Relaxed structures: GeSi2N4

A uniaxial stress strained GeSi2N4 along [010]. Positive strain is tensile. Indices refer to the conventional cell of the ordered crystal (Cc). On the cubic axes of the simpler crystal in which Si and Ge aren't told apart, [010] is of the type <110>. The atoms and the rest of the lattice relaxed, so that the only stress is the imposed one.

GeSi2N4 (Cc), -0.5% uniaxial strain along [010], relaxed in PBE (VASP):
{"group": "Cc", "cell": {"a": 6.596, "b": 9.346, "c": 5.726, "beta": 125.06}, "sites": [["Ge", "4a", 0.1868, 0.0658, 0.8731], ["N", "4a", 0.0101, 0.4978, 0.0688], ["N", "4a", 0.0195, 0.0341, 0.4882], ["N", "4a", 0.1866, 0.2601, 0.9402], ["N", "4a", 0.2834, 0.2797, 0.5027], ["Si", "4a", 0.0654, 0.3134, 0.1306], ["Si", "4a", 0.2482, 0.3756, 0.7463]]}

GeSi2N4 (Cc), +0.5% uniaxial strain along [010], relaxed in PBE (VASP):
{"group": "Cc", "cell": {"a": 6.56, "b": 9.44, "c": 5.717, "beta": 124.89}, "sites": [["Ge", "4a", 0.1868, 0.0667, 0.8735], ["N", "4a", 0.0108, 0.4975, 0.07], ["N", "4a", 0.02, 0.0343, 0.489], ["N", "4a", 0.186, 0.2602, 0.9389], ["N", "4a", 0.2829, 0.2801, 0.5021], ["Si", "4a", 0.0648, 0.3141, 0.1302], ["Si", "4a", 0.2486, 0.3759, 0.7463]]}

GeSi2N4 (Cc), +1% uniaxial strain along [010], relaxed in PBE (VASP):
{"group": "Cc", "cell": {"a": 6.542, "b": 9.486, "c": 5.712, "beta": 124.81}, "sites": [["Ge", "4a", 0.1868, 0.0672, 0.8737], ["N", "4a", 0.0111, 0.4974, 0.0705], ["N", "4a", 0.0203, 0.0344, 0.4893], ["N", "4a", 0.1858, 0.2602, 0.9383], ["N", "4a", 0.2827, 0.2803, 0.5018], ["Si", "4a", 0.0645, 0.3144, 0.13], ["Si", "4a", 0.2487, 0.3761, 0.7463]]}

GeSi2N4 (Cc), +1% uniaxial strain along [010], other dimensions held, relaxed in PBE (VASP):
{"group": "Cc", "cell": {"a": 6.578, "b": 9.486, "c": 5.722, "beta": 124.98}, "sites": [["Ge", "4a", 0.187, 0.067, 0.8742], ["N", "4a", 0.0109, 0.4976, 0.0706], ["N", "4a", 0.0205, 0.0346, 0.4891], ["N", "4a", 0.1852, 0.2603, 0.938], ["N", "4a", 0.2832, 0.2804, 0.502], ["Si", "4a", 0.0645, 0.3143, 0.1298], ["Si", "4a", 0.2487, 0.376, 0.7463]]}
